Relaxed structures: K2SnSeTe

In K2SnSeTe, a fraction x of the Sn atoms was replaced by Ge. Every composition used one cell of 10 atoms with 2 of these sites, and the atoms and the lattice relaxed.

K2SnSeTe (P21/m), relaxed in BEEF-vdW (VASP):
{"group": "P2_1/m", "cell": {"a": 9.364, "b": 4.574, "c": 10.02, "beta": 102.67}, "sites": [["K", "2e", 0.1391, 0.75, 0.3961], ["K", "2e", 0.2971, 0.75, 0.8972], ["Se", "2e", 0.2188, 0.25, 0.6535], ["Sn", "2e", 0.4929, 0.25, 0.6295], ["Te", "2e", 0.3462, 0.25, 0.1872]]}

K2SnSeTe (P21/m), relaxed in HISS (our DFT code):
{"group": "P2_1/m", "cell": {"a": 9.208, "b": 4.468, "c": 9.839, "beta": 102.87}, "sites": [["K", "2e", 0.1355, 0.75, 0.3942], ["K", "2e", 0.298, 0.75, 0.8955], ["Se", "2e", 0.2252, 0.25, 0.6495], ["Sn", "2e", 0.4966, 0.25, 0.6253], ["Te", "2e", 0.3519, 0.25, 0.1902]]}

K2SnSeTe (P21/m), relaxed in LDA (CP2K):
{"group": "P2_1/m", "cell": {"a": 8.997, "b": 4.362, "c": 9.454, "beta": 102.5}, "sites": [["K", "2e", 0.1339, 0.75, 0.3863], ["K", "2e", 0.299, 0.75, 0.8916], ["Se", "2e", 0.2195, 0.25, 0.6439], ["Sn", "2e", 0.4971, 0.25, 0.6202], ["Te", "2e", 0.3444, 0.25, 0.1842]]}

K4SnGeSe2Te2 (Pm), relaxed in PBEsol (our DFT code):
{"group": "Pm", "cell": {"a": 9.04, "b": 4.331, "c": 9.553, "beta": 101.68}, "sites": [["Ge", "1b", 0.5054, 0.5, 0.3758], ["K", "1a", 0.7004, 0, 0.1032], ["K", "1a", 0.8647, 0, 0.6131], ["K", "1b", 0.1388, 0.5, 0.3895], ["K", "1b", 0.3018, 0.5, 0.899], ["Se", "1a", 0.2195, 0, 0.6482], ["Se", "1b", 0.7661, 0.5, 0.3545], ["Sn", "1a", 0.4937, 0, 0.6086], ["Te", "1a", 0.3576, 0, 0.2015], ["Te", "1b", 0.6521, 0.5, 0.8066]]}

K4SnGeSe2Te2 (Pm), relaxed in BEEF-vdW (VASP):
{"group": "Pm", "cell": {"a": 9.216, "b": 4.499, "c": 9.968, "beta": 102.43}, "sites": [["Ge", "1b", 0.5096, 0.5, 0.3656], ["K", "1a", 0.7032, 0, 0.1007], ["K", "1a", 0.8594, 0, 0.6044], ["K", "1b", 0.1437, 0.5, 0.3954], ["K", "1b", 0.2971, 0.5, 0.9022], ["Se", "1a", 0.2165, 0, 0.6553], ["Se", "1b", 0.7696, 0.5, 0.3466], ["Sn", "1a", 0.4909, 0, 0.6214], ["Te", "1a", 0.3551, 0, 0.1985], ["Te", "1b", 0.6548, 0.5, 0.81]]}

K4SnGeSe2Te2 (Pm), relaxed in r2SCAN+rVV10 (our DFT code):
{"group": "Pm", "cell": {"a": 8.979, "b": 4.358, "c": 9.602, "beta": 102.34}, "sites": [["Ge", "1b", 0.5033, 0.5, 0.374], ["K", "1a", 0.7039, 0, 0.1039], ["K", "1a", 0.8668, 0, 0.6156], ["K", "1b", 0.1362, 0.5, 0.386], ["K", "1b", 0.298, 0.5, 0.8989], ["Se", "1a", 0.2207, 0, 0.6466], ["Se", "1b", 0.7651, 0.5, 0.3558], ["Sn", "1a", 0.4963, 0, 0.6114], ["Te", "1a", 0.3535, 0, 0.1973], ["Te", "1b", 0.6561, 0.5, 0.8105]]}

K4SnGeSe2Te2 (Pm), relaxed in HSE06 (our DFT code):
{"group": "Pm", "cell": {"a": 9.116, "b": 4.398, "c": 9.764, "beta": 102.13}, "sites": [["Ge", "1b", 0.506, 0.5, 0.3714], ["K", "1a", 0.7008, 0, 0.1018], ["K", "1a", 0.8626, 0, 0.6075], ["K", "1b", 0.1418, 0.5, 0.3935], ["K", "1b", 0.3003, 0.5, 0.9008], ["Se", "1a", 0.2214, 0, 0.6515], ["Se", "1b", 0.764, 0.5, 0.3504], ["Sn", "1a", 0.4934, 0, 0.6145], ["Te", "1a", 0.3597, 0, 0.2029], ["Te", "1b", 0.6501, 0.5, 0.8058]]}

K4SnGeSe2Te2 (Pm), relaxed in HISS (our DFT code):
{"group": "Pm", "cell": {"a": 9.07, "b": 4.381, "c": 9.766, "beta": 102.33}, "sites": [["Ge", "1b", 0.5048, 0.5, 0.3708], ["K", "1a", 0.7023, 0, 0.1021], ["K", "1a", 0.864, 0, 0.6072], ["K", "1b", 0.1404, 0.5, 0.3931], ["K", "1b", 0.2984, 0.5, 0.9007], ["Se", "1a", 0.2231, 0, 0.6511], ["Se", "1b", 0.7624, 0.5, 0.3507], ["Sn", "1a", 0.4948, 0, 0.6157], ["Te", "1a", 0.3601, 0, 0.2025], ["Te", "1b", 0.6496, 0.5, 0.8061]]}

K4SnGeSe2Te2 (Pm), relaxed in LDA (CP2K):
{"group": "Pm", "cell": {"a": 8.865, "b": 4.278, "c": 9.385, "beta": 102.15}, "sites": [["Ge", "1b", 0.5042, 0.5, 0.3765], ["K", "1a", 0.7016, 0, 0.1071], ["K", "1a", 0.8665, 0, 0.6163], ["K", "1b", 0.1363, 0.5, 0.3847], ["K", "1b", 0.2999, 0.5, 0.896], ["Se", "1a", 0.2184, 0, 0.6445], ["Se", "1b", 0.7682, 0.5, 0.3582], ["Sn", "1a", 0.496, 0, 0.6091], ["Te", "1a", 0.3524, 0, 0.1959], ["Te", "1b", 0.6566, 0.5, 0.8118]]}

K2GeSeTe (P21/m), relaxed in BEEF-vdW (VASP):
{"group": "P2_1/m", "cell": {"a": 9.003, "b": 4.44, "c": 10.03, "beta": 102.54}, "sites": [["Ge", "2e", 0.4869, 0.25, 0.6329], ["K", "2e", 0.1503, 0.75, 0.4006], ["K", "2e", 0.2922, 0.75, 0.9051], ["Se", "2e", 0.2241, 0.25, 0.6588], ["Te", "2e", 0.3542, 0.25, 0.1987]]}

K2GeSeTe (P21/m), relaxed in r2SCAN+rVV10 (our DFT code):
{"group": "P2_1/m", "cell": {"a": 8.797, "b": 4.286, "c": 9.578, "beta": 102.21}, "sites": [["Ge", "2e", 0.4953, 0.25, 0.6179], ["K", "2e", 0.1371, 0.75, 0.3865], ["K", "2e", 0.2943, 0.75, 0.9011], ["Se", "2e", 0.2321, 0.25, 0.6464], ["Te", "2e", 0.3523, 0.25, 0.1999]]}

K2GeSeTe (P21/m), relaxed in HSE06 (our DFT code):
{"group": "P2_1/m", "cell": {"a": 8.939, "b": 4.323, "c": 9.742, "beta": 101.92}, "sites": [["Ge", "2e", 0.4916, 0.25, 0.6213], ["K", "2e", 0.1429, 0.75, 0.3941], ["K", "2e", 0.2974, 0.75, 0.9033], ["Se", "2e", 0.232, 0.25, 0.6521], ["Te", "2e", 0.3586, 0.25, 0.2048]]}

K2GeSeTe (P21/m), relaxed in HISS (our DFT code):
{"group": "P2_1/m", "cell": {"a": 8.888, "b": 4.307, "c": 9.755, "beta": 102.14}, "sites": [["Ge", "2e", 0.4929, 0.25, 0.623], ["K", "2e", 0.142, 0.75, 0.3944], ["K", "2e", 0.2955, 0.75, 0.9031], ["Se", "2e", 0.2333, 0.25, 0.6522], ["Te", "2e", 0.3588, 0.25, 0.2042]]}

K2GeSeTe (P21/m), relaxed in LDA (CP2K):
{"group": "P2_1/m", "cell": {"a": 8.701, "b": 4.203, "c": 9.331, "beta": 101.87}, "sites": [["Ge", "2e", 0.4949, 0.25, 0.6129], ["K", "2e", 0.1359, 0.75, 0.3839], ["K", "2e", 0.2975, 0.75, 0.8976], ["Se", "2e", 0.23, 0.25, 0.6428], ["Te", "2e", 0.3516, 0.25, 0.1994]]}
